Relaxed structures: Cd2Si2P3As

In Cd2Si2P3As, every As atom was replaced by Sb or Bi. Each began in the structure of Cd2Si2P3As, and the atoms and the lattice relaxed within its symmetry.

Cd2Si2P3Sb (C2), relaxed in LDA (VASP):
{"group": "C2", "cell": {"a": 12.129, "b": 5.716, "c": 5.818, "beta": 117.06}, "sites": [["Cd", "4c", 0.135, 0.0136, 0.8654], ["P", "2b", 0, 0.2757, 0.5], ["P", "4c", 0.2495, 0.2355, 0.2923], ["Sb", "2a", 0, 0.7138, 0], ["Si", "4c", 0.1315, 0.4759, 0.3978]]}

Cd2Si2P3Bi (C2), relaxed in PBEsol (our DFT code):
{"group": "C2", "cell": {"a": 12.212, "b": 5.781, "c": 5.953, "beta": 117.22}, "sites": [["Bi", "2a", 0, 0.7245, 0], ["Cd", "4c", 0.142, 0.0199, 0.8577], ["P", "2b", 0, 0.2763, 0.5], ["P", "4c", 0.2473, 0.2276, 0.2941], ["Si", "4c", 0.1316, 0.4718, 0.3978]]}

Cd2Si2P3Bi (C2), relaxed in LDA (VASP):
{"group": "C2", "cell": {"a": 12.181, "b": 5.736, "c": 5.895, "beta": 117.09}, "sites": [["Bi", "2a", 0, 0.7247, 0], ["Cd", "4c", 0.1413, 0.0193, 0.859], ["P", "2b", 0, 0.2747, 0.5], ["P", "4c", 0.2478, 0.2288, 0.2928], ["Si", "4c", 0.1316, 0.4719, 0.3983]]}

Cd2Si2P3Sb (C2), held on the lattice of Cd2Si2P3As, relaxed in r2SCAN (our DFT code):
{"group": "C2", "cell": {"a": 12.009, "b": 5.73, "c": 5.77, "beta": 118.16}, "sites": [["Cd", "4c", 0.1359, 0.0109, 0.8616], ["P", "2b", 0, 0.2829, 0.5], ["P", "4c", 0.248, 0.2343, 0.2946], ["Sb", "2a", 0, 0.7146, 0], ["Si", "4c", 0.1316, 0.4758, 0.3968]]}

Cd2Si2P3Sb (C2), held on the lattice of Cd2Si2P3As, relaxed in PBEsol (our DFT code):
{"group": "C2", "cell": {"a": 12.004, "b": 5.681, "c": 5.721, "beta": 117.92}, "sites": [["Cd", "4c", 0.1366, 0.0111, 0.8602], ["P", "2b", 0, 0.2804, 0.5], ["P", "4c", 0.2477, 0.2332, 0.2912], ["Sb", "2a", 0, 0.719, 0], ["Si", "4c", 0.1313, 0.4757, 0.3959]]}

Cd2Si2P3Sb (C2), held on the lattice of Cd2Si2P3As, relaxed in LDA (VASP):
{"group": "C2", "cell": {"a": 11.969, "b": 5.638, "c": 5.677, "beta": 117.78}, "sites": [["Cd", "4c", 0.1361, 0.0108, 0.8611], ["P", "2b", 0, 0.279, 0.5], ["P", "4c", 0.248, 0.2341, 0.2901], ["Sb", "2a", 0, 0.72, 0], ["Si", "4c", 0.1315, 0.4754, 0.3969]]}
